Relaxed structures: CoCuSn

Films of CoCuSn with (11-20) faces were cut to different thicknesses. Each has the bulk's composition, and bare surfaces. The in-plane lattice was held at the bulk's, and all atoms relaxed.

The (11-20) surface of CoCuSn (P63/mmc), 4.2 Å film, relaxed in PBEsol (VASP):
12
Lattice="5.3433 0 0 0 7.3422 0 0 0 15.1193" pbc="T T F"
Sn 1.336 1.834 6.221
Sn 4.007 5.508 6.221
Cu 4.007 1.833 6.319
Cu 1.336 5.509 6.319
Co 0 0 7.562
Co 2.672 0 7.562
Co 0 3.671 7.557
Co 2.672 3.671 7.557
Cu 1.336 1.838 8.8
Cu 4.007 5.505 8.8
Sn 4.007 1.837 8.898
Sn 1.336 5.505 8.898

The (11-20) surface of CoCuSn (P63/mmc), 6.4 Å film, relaxed in PBEsol (VASP):
18
Lattice="5.3433 0 0 0 7.3422 0 0 0 17.2387" pbc="T T F"
Sn 1.336 1.52 6.191
Sn 4.007 5.822 6.191
Cu 4.007 1.099 6.451
Cu 1.336 6.243 6.451
Co 0 3.671 6.818
Co 2.672 3.671 6.818
Co 0 0 8.619
Co 2.672 0 8.619
Cu 1.336 2.28 8.619
Sn 4.007 2.388 8.619
Sn 1.336 4.954 8.619
Cu 4.007 5.062 8.619
Co 0 3.671 10.421
Co 2.672 3.671 10.421
Cu 4.007 1.099 10.788
Cu 1.336 6.243 10.788
Sn 1.336 1.52 11.048
Sn 4.007 5.822 11.048

The (11-20) surface of CoCuSn (P63/mmc), 8.5 Å film, relaxed in PBEsol (VASP):
24
Lattice="5.3433 0 0 0 7.3422 0 0 0 19.358" pbc="T T F"
Sn 1.336 1.534 6.095
Sn 4.007 5.808 6.095
Cu 4.007 1.093 6.485
Cu 1.336 6.25 6.485
Co 0 3.671 6.811
Co 2.672 3.671 6.811
Cu 1.336 2.29 8.525
Cu 4.007 5.052 8.525
Co 0 0 8.606
Co 2.672 0 8.606
Sn 4.007 2.462 8.631
Sn 1.336 4.88 8.631
Sn 1.336 1.209 10.727
Sn 4.007 6.133 10.727
Cu 4.007 1.381 10.833
Co 0 3.671 10.752
Co 2.672 3.671 10.752
Cu 1.336 5.961 10.833
Co 0 0 12.547
Co 2.672 0 12.547
Cu 1.336 2.579 12.873
Cu 4.007 4.764 12.873
Sn 4.007 2.137 13.263
Sn 1.336 5.205 13.263
